Relaxed structures: Cu2In3Sn

In Cu2In3Sn at 1.5 GPa, every In atom was replaced by Ag or Sb. Each began in the structure of Cu2In3Sn, and the atoms and the lattice relaxed at 1.5 GPa within its symmetry.

Cu2In3Sn (Amm2), at 1.5 GPa, relaxed in r2SCAN (VASP):
{"group": "Amm2", "cell": {"a": 4.392, "b": 3.244, "c": 17.145}, "sites": [["Cu", "2a", 0, 0, 0.9731], ["Cu", "2b", 0.5, 0, 0.8623], ["In", "2a", 0, 0, 0.341], ["In", "2b", 0.5, 0, 0.2188], ["In", "2b", 0.5, 0, 0.4913], ["Sn", "2a", 0, 0, 0.6136]]}

Cu2In3Sn (Amm2), at 1.5 GPa, relaxed in LDA (CP2K):
{"group": "Amm2", "cell": {"a": 4.333, "b": 3.199, "c": 16.794}, "sites": [["Cu", "2a", 0, 0, 0.9723], ["Cu", "2b", 0.5, 0, 0.8623], ["In", "2a", 0, 0, 0.3398], ["In", "2b", 0.5, 0, 0.2181], ["In", "2b", 0.5, 0, 0.4924], ["Sn", "2a", 0, 0, 0.6151]]}

Cu2Ag3Sn (Amm2), at 1.5 GPa, relaxed in r2SCAN (VASP):
{"group": "Amm2", "cell": {"a": 4.549, "b": 3.006, "c": 14.327}, "sites": [["Ag", "2a", 0, 0, 0.3248], ["Ag", "2b", 0.5, 0, 0.2002], ["Ag", "2b", 0.5, 0, 0.5073], ["Cu", "2a", 0, 0, 0.9742], ["Cu", "2b", 0.5, 0, 0.8579], ["Sn", "2a", 0, 0, 0.6357]]}

Cu2Ag3Sn (Amm2), at 1.5 GPa, relaxed in PBEsol (VASP):
{"group": "Amm2", "cell": {"a": 4.505, "b": 2.993, "c": 14.096}, "sites": [["Ag", "2a", 0, 0, 0.3237], ["Ag", "2b", 0.5, 0, 0.1987], ["Ag", "2b", 0.5, 0, 0.5086], ["Cu", "2a", 0, 0, 0.9743], ["Cu", "2b", 0.5, 0, 0.8575], ["Sn", "2a", 0, 0, 0.6372]]}

Cu2Ag3Sn (Amm2), at 1.5 GPa, relaxed in LDA (CP2K):
{"group": "Amm2", "cell": {"a": 4.472, "b": 2.96, "c": 14.064}, "sites": [["Ag", "2a", 0, 0, 0.3241], ["Ag", "2b", 0.5, 0, 0.1996], ["Ag", "2b", 0.5, 0, 0.5083], ["Cu", "2a", 0, 0, 0.9741], ["Cu", "2b", 0.5, 0, 0.8576], ["Sn", "2a", 0, 0, 0.6362]]}

Cu2Sb3Sn (Amm2), at 1.5 GPa, relaxed in r2SCAN (VASP) (doubtful):
{"group": "Amm2", "cell": {"a": 5.217, "b": 3.271, "c": 15.837}, "sites": [["Cu", "2a", 0, 0, 0.9619], ["Cu", "2b", 0.5, 0, 0.8698], ["Sb", "2a", 0, 0, 0.3306], ["Sb", "2b", 0.5, 0, 0.2342], ["Sb", "2b", 0.5, 0, 0.5005], ["Sn", "2a", 0, 0, 0.603]]}

Cu2Sb3Sn (Amm2), at 1.5 GPa, relaxed in PBEsol (VASP):
{"group": "Amm2", "cell": {"a": 5.009, "b": 3.25, "c": 15.548}, "sites": [["Cu", "2a", 0, 0, 0.9719], ["Cu", "2b", 0.5, 0, 0.8605], ["Sb", "2a", 0, 0, 0.3353], ["Sb", "2b", 0.5, 0, 0.2195], ["Sb", "2b", 0.5, 0, 0.4965], ["Sn", "2a", 0, 0, 0.6162]]}

Cu2Sb3Sn (Amm2), at 1.5 GPa, relaxed in LDA (CP2K):
{"group": "Amm2", "cell": {"a": 5.006, "b": 3.265, "c": 15.466}, "sites": [["Cu", "2a", 0, 0, 0.9696], ["Cu", "2b", 0.5, 0, 0.8631], ["Sb", "2a", 0, 0, 0.3349], ["Sb", "2b", 0.5, 0, 0.2233], ["Sb", "2b", 0.5, 0, 0.4973], ["Sn", "2a", 0, 0, 0.6118]]}
